Relaxed structures: Fe3Ga

The amount of Sc in Fe3Ga was varied, by putting it in place of one Ga atom in cells of 32 and 16 atoms. In each cell the atoms and the lattice relaxed.

Fe3Ga (Fm-3m), spin-polarized, relaxed in SOGGA (VASP):
{"group": "Fm-3m", "cell": {"a": 5.652}, "sites": [["Fe", "4a", 0, 0, 0], ["Fe", "8c", 0.25, 0.25, 0.25], ["Ga", "4b", 0, 0, 0.5]]}

Sc substituting for Ga in Fe3Ga (Fm-3m), 12.5% Sc, spin-polarized, relaxed in r2SCAN (our DFT code):
{"group": "Fm-3m", "cell": {"a": 11.66}, "sites": [["Fe", "8c", 0.25, 0.25, 0.25], ["Fe", "24e", 0, 0, 0.2459], ["Fe", "32f", 0.1251, 0.1251, 0.1251], ["Fe", "32f", 0.1268, 0.1268, 0.3732], ["Ga", "4a", 0, 0, 0], ["Ga", "24d", 0, 0.25, 0.25], ["Sc", "4b", 0, 0, 0.5]]}

Sc substituting for Ga in Fe3Ga (Fm-3m), 12.5% Sc, spin-polarized, relaxed in PBEsol (our DFT code):
{"group": "Fm-3m", "cell": {"a": 11.392}, "sites": [["Fe", "8c", 0.25, 0.25, 0.25], ["Fe", "24e", 0, 0, 0.2475], ["Fe", "32f", 0.1252, 0.1252, 0.1252], ["Fe", "32f", 0.1269, 0.1269, 0.3731], ["Ga", "4a", 0, 0, 0], ["Ga", "24d", 0, 0.25, 0.25], ["Sc", "4b", 0, 0, 0.5]]}

Sc substituting for Ga in Fe3Ga (Fm-3m), 12.5% Sc, spin-polarized, relaxed in SOGGA (VASP):
{"group": "Fm-3m", "cell": {"a": 11.364}, "sites": [["Fe", "8c", 0.25, 0.25, 0.25], ["Fe", "24e", 0, 0, 0.2474], ["Fe", "32f", 0.1251, 0.1251, 0.1251], ["Fe", "32f", 0.1269, 0.1269, 0.3731], ["Ga", "4a", 0, 0, 0], ["Ga", "24d", 0, 0.25, 0.25], ["Sc", "4b", 0, 0, 0.5]]}

Sc substituting for Ga in Fe3Ga (Fm-3m), 25% Sc, spin-polarized, relaxed in r2SCAN (our DFT code):
{"group": "Pm-3m", "cell": {"a": 5.861}, "sites": [["Fe", "1a", 0, 0, 0], ["Fe", "3c", 0, 0.5, 0.5], ["Fe", "8g", 0.2459, 0.2459, 0.2459], ["Ga", "3d", 0, 0, 0.5], ["Sc", "1b", 0.5, 0.5, 0.5]]}

Sc substituting for Ga in Fe3Ga (Fm-3m), 25% Sc, spin-polarized, relaxed in PBEsol (our DFT code):
{"group": "Pm-3m", "cell": {"a": 5.728}, "sites": [["Fe", "1a", 0, 0, 0], ["Fe", "3c", 0, 0.5, 0.5], ["Fe", "8g", 0.2466, 0.2466, 0.2466], ["Ga", "3d", 0, 0, 0.5], ["Sc", "1b", 0.5, 0.5, 0.5]]}

Sc substituting for Ga in Fe3Ga (Fm-3m), 25% Sc, spin-polarized, relaxed in SOGGA (VASP):
{"group": "Pm-3m", "cell": {"a": 5.714}, "sites": [["Fe", "1a", 0, 0, 0], ["Fe", "3c", 0, 0.5, 0.5], ["Fe", "8g", 0.2466, 0.2466, 0.2466], ["Ga", "3d", 0, 0, 0.5], ["Sc", "1b", 0.5, 0.5, 0.5]]}

Sc substituting for Ga in Fe3Ga (Fm-3m), 25% Sc, spin-polarized, relaxed in LDA (Quantum ESPRESSO):
{"group": "Pm-3m", "cell": {"a": 5.652}, "sites": [["Fe", "1a", 0, 0, 0], ["Fe", "3c", 0, 0.5, 0.5], ["Fe", "8g", 0.2468, 0.2468, 0.2468], ["Ga", "3d", 0, 0, 0.5], ["Sc", "1b", 0.5, 0.5, 0.5]]}

Sc substituting for Ga in Fe3Ga (Fm-3m), 25% Sc, spin-polarized, relaxed in HSE06 (our DFT code):
{"group": "Pm-3m", "cell": {"a": 5.941}, "sites": [["Fe", "1a", 0, 0, 0], ["Fe", "3c", 0, 0.5, 0.5], ["Fe", "8g", 0.2449, 0.2449, 0.2449], ["Ga", "3d", 0, 0, 0.5], ["Sc", "1b", 0.5, 0.5, 0.5]]}
